Relaxed structures: Ag5Al6

In Ag5Al6, one Al atom in 18 (next to 2 Ag and 10 Al) was replaced by Ge or Cd. All runs used one cell of 33 atoms, in which the atoms and the lattice relaxed.

Ag5Al6 (C2/m), relaxed in PBEsol:
{"group": "C2/m", "cell": {"a": 9.298, "b": 2.883, "c": 13.315, "beta": 91.07}, "sites": [["Ag", "2a", 0, 0, 0], ["Ag", "4i", 0.1725, 0, 0.2793], ["Ag", "4i", 0.2335, 0.5, 0.0958], ["Al", "4i", 0.042, 0.5, 0.8236], ["Al", "4i", 0.0987, 0, 0.6405], ["Al", "4i", 0.1321, 0.5, 0.4578]]}

Ag5Al6 (C2/m), relaxed in r2SCAN+SOC:
{"group": "C2/m", "cell": {"a": 9.332, "b": 2.882, "c": 13.425, "beta": 90.45}, "sites": [["Ag", "2a", 0, 0, 0], ["Ag", "4i", 0.175, 0, 0.281], ["Ag", "4i", 0.2338, 0.5, 0.0967], ["Al", "4i", 0.0416, 0.5, 0.8206], ["Al", "4i", 0.0963, 0, 0.6383], ["Al", "4i", 0.1325, 0.5, 0.4585]]}

Ge substituting for Al (next to 2 Ag and 10 Al) in Ag5Al6 (C2/m), 1 in 18, relaxed in r2SCAN:
33
Lattice="4.6495 -4.3211 0.0078 4.6495 4.3211 0.0078 -0.2005 0 13.5439" pbc="T T T"
Ag 4.647 -1.442 0.01
Ag 0.006 0 0.004
Ag 4.647 1.442 0.01
Ag 2.159 -1.441 1.321
Ag 6.809 0 1.322
Ag 2.159 1.441 1.321
Al 4.241 -2.885 2.414
Al 4.234 0 2.421
Al 4.241 2.885 2.414
Ag 6.229 -1.436 3.8
Ag 1.575 0 3.81
Ag 6.229 1.436 3.8
Al 3.682 -1.458 4.853
Al 8.34 0 4.902
Al 3.682 1.458 4.853
Al 5.77 -2.856 6.209
Al 5.811 0 6.198
Al 5.77 2.856 6.209
Ge 3.308 0 7.251
Al 3.302 -2.898 7.36
Al 3.302 2.898 7.36
Al 5.417 -1.457 8.669
Al 0.762 0 8.679
Al 5.417 1.457 8.669
Ag 2.874 -1.449 9.796
Ag 7.505 0 9.775
Ag 2.874 1.449 9.796
Al 4.871 -2.885 11.14
Al 4.873 0 11.121
Al 4.871 2.885 11.14
Ag 6.936 -1.435 12.264
Ag 2.296 0 12.253
Ag 6.936 1.435 12.264

Ge substituting for Al (next to 2 Ag and 10 Al) in Ag5Al6 (C2/m), 1 in 18, relaxed in PBEsol:
33
Lattice="4.6291 -4.3179 -0.0125 4.6291 4.3179 -0.0125 -0.2587 0 13.4456" pbc="T T T"
Ag 4.626 -1.441 -0.011
Ag 0.005 0 0.003
Ag 4.626 1.441 -0.011
Ag 2.142 -1.44 1.288
Ag 6.771 0 1.269
Ag 2.142 1.44 1.288
Al 4.211 -2.882 2.34
Al 4.205 0 2.346
Al 4.211 2.882 2.34
Ag 6.17 -1.436 3.722
Ag 6.17 1.436 3.722
Ag 1.533 0 3.752
Al 3.628 -1.454 4.777
Al 8.266 0 4.805
Al 3.628 1.454 4.777
Al 5.716 -2.854 6.13
Al 5.756 0 6.115
Al 5.716 2.854 6.13
Ge 3.267 0 7.203
Al 3.258 -2.892 7.305
Al 3.258 2.892 7.305
Al 5.37 -1.452 8.61
Al 0.747 0 8.635
Al 5.37 1.452 8.61
Ag 2.835 -1.447 9.73
Ag 7.45 0 9.69
Ag 2.835 1.447 9.73
Al 4.798 -2.882 11.076
Al 4.801 0 11.063
Al 4.798 2.882 11.076
Ag 6.854 -1.434 12.154
Ag 2.232 0 12.164
Ag 6.854 1.434 12.154

Ge substituting for Al (next to 2 Ag and 10 Al) in Ag5Al6 (C2/m), 1 in 18, relaxed in r2SCAN+SOC:
33
Lattice="4.6481 -4.3201 0.0074 4.6481 4.3201 0.0074 -0.2016 0 13.5407" pbc="T T T"
Ag 4.645 -1.441 0.01
Ag 0.005 0 0.004
Ag 4.645 1.441 0.01
Ag 2.158 -1.441 1.32
Ag 6.806 0 1.321
Ag 2.158 1.441 1.32
Al 4.239 -2.883 2.411
Al 4.232 0 2.42
Al 4.239 2.883 2.411
Ag 6.227 -1.436 3.799
Ag 1.574 0 3.809
Ag 6.227 1.436 3.799
Al 3.681 -1.458 4.85
Al 8.337 0 4.899
Al 3.681 1.458 4.85
Al 5.769 -2.856 6.207
Al 5.809 0 6.195
Al 5.769 2.856 6.207
Ge 3.307 0 7.248
Al 3.301 -2.898 7.357
Al 3.301 2.898 7.357
Al 5.416 -1.456 8.668
Al 0.764 0 8.679
Al 5.416 1.456 8.668
Ag 2.873 -1.45 9.793
Ag 7.505 0 9.772
Ag 2.873 1.45 9.793
Al 4.867 -2.883 11.139
Al 4.87 0 11.119
Al 4.867 2.883 11.139
Ag 2.293 0 12.249
Ag 6.932 -1.434 12.261
Ag 6.932 1.434 12.261

Cd substituting for Al (next to 2 Ag and 10 Al) in Ag5Al6 (C2/m), 1 in 18, relaxed in r2SCAN:
33
Lattice="4.6682 -4.3822 0.0212 4.6682 4.3822 0.0212 -0.163 0 13.4015" pbc="T T T"
Ag 4.666 -1.46 0.023
Ag 9.335 0 0.042
Ag 4.666 1.46 0.023
Ag 2.159 -1.461 1.304
Ag 6.823 0 1.333
Ag 2.159 1.461 1.304
Al 4.243 -2.931 2.397
Al 4.233 0 2.414
Al 4.243 2.931 2.397
Ag 6.236 -1.459 3.778
Ag 1.59 0 3.763
Ag 6.236 1.459 3.778
Al 3.692 -1.499 4.81
Al 3.692 1.499 4.81
Al 8.383 0 4.853
Al 5.793 -2.887 6.145
Al 5.88 0 6.141
Al 5.793 2.887 6.145
Al 3.345 -2.958 7.28
Cd 3.348 0 7.276
Al 3.345 2.958 7.28
Al 5.503 -1.488 8.609
Al 0.777 0 8.581
Al 5.503 1.488 8.609
Ag 2.929 -1.48 9.709
Ag 7.589 0 9.699
Ag 2.929 1.48 9.709
Al 4.943 -2.923 11.029
Al 4.934 0 11.025
Al 4.943 2.923 11.029
Ag 2.345 0 12.133
Ag 7.011 -1.454 12.159
Ag 7.011 1.454 12.159

Cd substituting for Al (next to 2 Ag and 10 Al) in Ag5Al6 (C2/m), 1 in 18, relaxed in PBEsol:
33
Lattice="4.6055 -4.374 -0.012 4.6055 4.374 -0.012 -0.2564 0 13.434" pbc="T T T"
Ag 4.603 -1.457 -0.011
Ag 9.209 0 -0.022
Ag 4.603 1.457 -0.011
Ag 2.121 -1.459 1.272
Ag 6.723 0 1.271
Ag 2.121 1.459 1.272
Al 4.176 -2.919 2.331
Al 4.167 0 2.348
Al 4.176 2.919 2.331
Ag 6.132 -1.456 3.703
Ag 1.54 0 3.711
Ag 6.132 1.456 3.703
Al 3.604 -1.485 4.761
Al 8.235 0 4.77
Al 3.604 1.485 4.761
Al 5.679 -2.888 6.099
Al 5.757 0 6.091
Al 5.679 2.888 6.099
Al 3.248 -2.942 7.299
Cd 3.255 0 7.285
Al 3.248 2.942 7.299
Al 5.365 -1.484 8.628
Al 0.72 0 8.637
Al 5.365 1.484 8.628
Ag 2.817 -1.47 9.747
Ag 7.414 0 9.702
Ag 2.817 1.47 9.747
Al 4.785 -2.917 11.064
Al 4.781 0 11.061
Al 4.785 2.917 11.064
Ag 6.829 -1.451 12.151
Ag 2.224 0 12.16
Ag 6.829 1.451 12.151

Cd substituting for Al (next to 2 Ag and 10 Al) in Ag5Al6 (C2/m), 1 in 18, relaxed in r2SCAN+SOC:
33
Lattice="4.6662 -4.3802 0.0187 4.6662 4.3802 0.0187 -0.17 0 13.4006" pbc="T T T"
Ag 4.664 -1.46 0.021
Ag 4.664 1.46 0.021
Ag 2.158 -1.461 1.302
Ag 6.82 0 1.329
Ag 2.158 1.461 1.302
Al 4.241 -2.93 2.393
Al 4.231 0 2.411
Al 4.241 2.93 2.393
Ag 6.231 -1.458 3.773
Ag 1.588 0 3.761
Ag 6.231 1.458 3.773
Al 3.688 -1.498 4.807
Al 8.377 0 4.847
Al 3.688 1.498 4.807
Al 5.787 -2.886 6.141
Al 5.874 0 6.137
Al 5.787 2.886 6.141
Al 3.341 -2.956 7.278
Cd 3.344 0 7.273
Al 3.341 2.956 7.278
Al 5.496 -1.487 8.606
Al 0.772 0 8.58
Al 5.496 1.487 8.606
Ag 2.922 -1.479 9.707
Ag 7.581 0 9.695
Ag 2.922 1.479 9.707
Al 4.933 -2.921 11.027
Al 4.924 0 11.023
Al 4.933 2.921 11.027
Ag 2.336 0 12.131
Ag 7 -1.453 12.155
Ag 7 1.453 12.155
Ag 9.161 0 13.437
